Computed properties of Cs2CuInBr6 (I4/mmm)

This crystal was built from Cs2AgInBr6 (Fm-3m) by replacing Ag by Cu.

Method
PBE: plane-wave DFT (VASP), gave the structure
HSE06: hybrid DFT (VASP), at the PBE geometry
MACE-MPA-0: machine-learned potential, relaxed for itself

Computing times, on virtual CPUs of a shared server
Method | k-points | One run
PBE (VASP) | 4×4×4 | 4.7 min on 1 CPU
HSE06 (VASP) | 2×2×2 | 3.5 min on 4 CPUs
MACE-MPA-0 | n/a | under 1 s on 1 CPU
One run is the wall time to compute the 10-atom cell from scratch, at fixed geometry with those k-points, plus any analysis of its bands, orbitals and charges, which differs between methods.

A machine-learned potential finds that this structure, once disturbed, distorts and gains at least 11 meV per atom. The formation energy's elemental references include the Br2 molecule. In PBE, the conduction edge lies off the points of symmetry and was only roughly located, which at times puts the electron mass 10% or more off.

Structure
The crystal is tetragonal (I4/mmm). Its primitive cell in extended XYZ format, in Å:
10
Lattice="0 5.7404 5.7404 5.3178 0 5.7404 5.3178 5.7404 0" pbc="T T T"
Br 2.979 5.74 5.74
Br 5.318 5.74 2.677
Br 7.657 5.74 5.74
Br 5.318 2.677 5.74
Br 5.318 8.804 5.74
Br 5.318 5.74 8.804
Cu 5.318 5.74 5.74
In 0 0 0
Cs 7.977 8.611 8.611
Cs 2.659 2.87 2.87

In has 6 Br at 2.68 to 2.98 Å; Cu has 6 Br at 2.34 to 3.06 Å.

Properties
Property | Method and value
Band gap (eV) | PBE gives 0.68, HSE06 gives 1.53
Formation energy (eV/atom) | PBE gives −1.211, MACE-MPA-0 gives −1.279
Volume per atom (Å³) | PBE gives 35.05, MACE-MPA-0 gives 35.38
Harmonic-mean electron mass (m_e) | PBE gives 1.033
Harmonic-mean hole mass (m_e) | PBE gives 1.04
Highest TO phonon at Γ (cm⁻¹) | PBE gives 249, MACE-MPA-0 gives 255

In PBE the gap is indirect; the valence edge is mainly Cu d and Br p; the conduction edge is mainly Br p and Cu d.

Stability
At 0 K, PBE finds it unstable, with imaginary vibration at the zone centre (down to 47i cm⁻¹).